Relaxed structures: CaGa2SiN4

One point defect at a time was put into CaGa2SiN4: Si vacancy; N interstitial. The perfect cell has 32 atoms. Its lattice was held, and the atoms relaxed.

CaGa2SiN4 (I-42m), relaxed in HSE06:
{"group": "I-42m", "cell": {"a": 4.894, "c": 7.809}, "sites": [["Ca", "2a", 0, 0, 0], ["Ga", "4d", 0, 0.5, 0.25], ["N", "8i", 0.2032, 0.2032, 0.3685], ["Si", "2b", 0, 0, 0.5]]}

CaGa2SiN4 (I-42m), relaxed in r2SCAN+rVV10:
{"group": "I-42m", "cell": {"a": 4.924, "c": 7.639}, "sites": [["Ca", "2a", 0, 0, 0], ["Ga", "4d", 0, 0.5, 0.25], ["N", "8i", 0.2029, 0.2029, 0.3674], ["Si", "2b", 0, 0, 0.5]]}

A neutral Si vacancy in CaGa2SiN4 (I-42m), 32-atom cell, spin-polarized, relaxed in HSE06:
{"group": "I-4m2", "cell": {"a": 6.922, "c": 15.618}, "sites": [["Ca", "4e", 0, 0, 0.2662], ["Ca", "4f", 0, 0.5, 0.5043], ["Ga", "16j", 0.2393, 0.2454, 0.8709], ["N", "8i", 0, 0.202, 0.9347], ["N", "8i", 0, 0.2316, 0.415], ["N", "8i", 0, 0.2884, 0.1893], ["N", "8i", 0, 0.3034, 0.6826], ["Si", "2a", 0, 0, 0], ["Si", "2c", 0, 0.5, 0.25], ["Si", "2d", 0, 0.5, 0.75]]}

A neutral Si vacancy in CaGa2SiN4 (I-42m), 32-atom cell, spin-polarized, relaxed in PBEsol:
{"group": "I-4m2", "cell": {"a": 6.948, "c": 15.432}, "sites": [["Ca", "4e", 0, 0, 0.2637], ["Ca", "4f", 0, 0.5, 0.0063], ["Ga", "16j", 0.2424, 0.2517, 0.8738], ["N", "8i", 0, 0.2067, 0.9363], ["N", "8i", 0, 0.2112, 0.4178], ["N", "8i", 0, 0.2905, 0.186], ["N", "8i", 0, 0.3021, 0.6834], ["Si", "2a", 0, 0, 0], ["Si", "2c", 0, 0.5, 0.25], ["Si", "2d", 0, 0.5, 0.75]]}

A neutral Si vacancy in CaGa2SiN4 (I-42m), 32-atom cell, spin-polarized, relaxed in r2SCAN:
{"group": "I-4m2", "cell": {"a": 6.949, "c": 15.483}, "sites": [["Ca", "4e", 0, 0, 0.2646], ["Ca", "4f", 0, 0.5, 0.504], ["Ga", "16j", 0.2406, 0.2467, 0.8717], ["N", "8i", 0, 0.2018, 0.9345], ["N", "8i", 0, 0.2291, 0.4156], ["N", "8i", 0, 0.2899, 0.1882], ["N", "8i", 0, 0.303, 0.6825], ["Si", "2a", 0, 0, 0], ["Si", "2c", 0, 0.5, 0.25], ["Si", "2d", 0, 0.5, 0.75]]}

A neutral Si vacancy in CaGa2SiN4 (I-42m), 32-atom cell, spin-polarized, relaxed in r2SCAN+rVV10:
{"group": "I-4m2", "cell": {"a": 6.963, "c": 15.279}, "sites": [["Ca", "4e", 0, 0, 0.2633], ["Ca", "4f", 0, 0.5, 0.5044], ["Ga", "16j", 0.2416, 0.2473, 0.8722], ["N", "8i", 0, 0.2018, 0.9342], ["N", "8i", 0, 0.2272, 0.4167], ["N", "8i", 0, 0.2908, 0.1874], ["N", "8i", 0, 0.3025, 0.6822], ["Si", "2a", 0, 0, 0], ["Si", "2c", 0, 0.5, 0.25], ["Si", "2d", 0, 0.5, 0.75]]}

A neutral N interstitial in CaGa2SiN4 (I-42m), 32-atom cell, spin-polarized, relaxed in HSE06:
33
Lattice="-4.8944 -4.8944 0 -4.8944 4.8944 0 -4.8944 0 -7.8089" pbc="T T T"
Si -7.386 2.438 -7.769
Ca -4.883 0.034 -7.728
N -12.771 1.169 -7.097
N -6.376 -1.443 -6.786
N -8.404 1.431 -6.796
N -11.278 -1.478 -6.742
N -8.554 -3.378 -5.984
Ga -7.417 0.019 -5.82
Ga -9.81 2.434 -5.833
Ga -12.165 -0.109 -5.694
Ga -10.024 -2.306 -5.61
N -10.778 1.017 -4.876
N -8.839 3.849 -4.883
N -8.829 -0.923 -4.816
N -6.038 0.994 -4.782
Ca -7.37 -2.447 -3.947
Si -4.926 -0.001 -3.868
Si -9.808 0.067 -3.814
Ca -7.426 2.444 -3.647
N -3.887 0.996 -2.882
N -5.921 3.947 -2.856
N -5.905 -1.008 -2.823
N -8.859 1.001 -2.728
Ga -4.826 2.498 -2.012
Ga -4.958 -2.436 -1.884
Ga -7.361 -0.008 -1.941
Ga -2.464 0.057 -1.921
N -6.288 1.539 -1.236
N -6.366 -3.443 -0.951
N -8.343 -1.437 -0.995
N -3.467 -1.422 -1.016
Si -7.215 2.509 -0.172
Ca -4.995 0.026 -0.032

A neutral N interstitial in CaGa2SiN4 (I-42m), 32-atom cell, spin-polarized, relaxed in PBEsol:
33
Lattice="-4.9132 -4.9132 0 -4.9132 4.9132 0 -4.9132 0 -7.7158" pbc="T T T"
Si -7.416 2.447 -7.678
Ca -4.898 0.042 -7.611
N -12.815 1.174 -7.013
N -11.315 -1.474 -6.669
N -6.396 -1.445 -6.701
N -8.442 1.43 -6.718
N -8.599 -3.418 -5.895
Ga -7.445 0.017 -5.754
Ga -9.848 2.44 -5.765
Ga -10.051 -2.309 -5.552
Ga -12.208 -0.119 -5.614
N -8.853 -0.93 -4.756
N -10.826 1.026 -4.821
N -8.869 3.85 -4.824
N -6.063 0.999 -4.732
Ca -7.399 -2.457 -3.893
Si -4.942 -0.001 -3.825
Si -9.845 0.071 -3.768
Ca -7.449 2.445 -3.608
N -5.934 -1.013 -2.785
N -3.899 1.002 -2.842
N -5.952 3.956 -2.828
N -8.89 1.011 -2.686
Ga -4.844 2.514 -1.994
Ga -4.977 -2.443 -1.859
Ga -7.394 -0.008 -1.915
Ga -2.472 0.057 -1.898
N -6.314 1.547 -1.241
N -8.386 -1.436 -0.981
N -3.489 -1.418 -1.003
N -6.385 -3.463 -0.94
Si -7.242 2.527 -0.178
Ca -5.017 0.034 -0.047

A neutral N interstitial in CaGa2SiN4 (I-42m), 32-atom cell, spin-polarized, relaxed in r2SCAN:
33
Lattice="-4.9136 -4.9136 0 -4.9136 4.9136 0 -4.9136 0 -7.7413" pbc="T T T"
Ca -4.906 0.034 -7.652
Si -7.416 2.448 -7.704
N -12.826 1.163 -7.045
N -11.322 -1.48 -6.687
N -6.405 -1.456 -6.721
N -8.435 1.439 -6.734
N -8.588 -3.384 -5.917
Ga -7.447 0.015 -5.769
Ga -9.849 2.444 -5.782
Ga -10.061 -2.311 -5.569
Ga -12.208 -0.106 -5.649
N -8.875 3.873 -4.851
N -8.863 -0.926 -4.774
N -10.82 1.022 -4.836
N -6.058 0.994 -4.748
Ca -7.398 -2.457 -3.897
Si -4.945 -0.001 -3.833
Si -9.847 0.069 -3.78
Ca -7.454 2.454 -3.626
N -5.924 -1.009 -2.79
N -3.906 0.995 -2.846
N -5.944 3.963 -2.83
N -8.893 1.006 -2.701
Ga -4.847 2.51 -1.995
Ga -4.974 -2.447 -1.863
Ga -7.392 -0.006 -1.922
Ga -2.473 0.053 -1.902
N -6.315 1.548 -1.236
N -8.378 -1.444 -0.991
N -3.478 -1.433 -1.006
N -6.393 -3.456 -0.947
Si -7.244 2.513 -0.169
Ca -5.01 0.029 -0.043

A neutral N interstitial in CaGa2SiN4 (I-42m), 32-atom cell, spin-polarized, relaxed in r2SCAN+rVV10:
33
Lattice="-4.9237 -4.9237 0 -4.9237 4.9237 0 -4.9237 0 -7.6395" pbc="T T T"
Si -7.431 2.453 -7.605
Ca -4.919 0.031 -7.55
N -12.86 1.158 -6.956
N -11.342 -1.479 -6.604
N -6.419 -1.463 -6.626
N -8.451 1.443 -6.641
N -8.607 -3.386 -5.829
Ga -7.461 0.013 -5.693
Ga -9.869 2.45 -5.706
Ga -12.229 -0.105 -5.578
Ga -10.078 -2.311 -5.497
N -10.844 1.027 -4.774
N -8.891 3.887 -4.797
N -8.878 -0.929 -4.71
N -6.068 0.997 -4.691
Ca -7.413 -2.463 -3.832
Si -4.953 0.002 -3.784
Si -9.867 0.07 -3.729
Ca -7.471 2.458 -3.583
N -3.916 0.993 -2.796
N -5.96 3.97 -2.792
N -5.933 -1.01 -2.748
N -8.912 1.009 -2.657
Ga -4.86 2.515 -1.972
Ga -7.408 -0.005 -1.897
Ga -2.479 0.049 -1.875
Ga -4.984 -2.452 -1.835
N -6.332 1.552 -1.231
N -8.396 -1.449 -0.986
N -3.486 -1.439 -0.992
N -6.407 -3.465 -0.939
Si -7.261 2.514 -0.166
Ca -5.015 0.033 -0.053
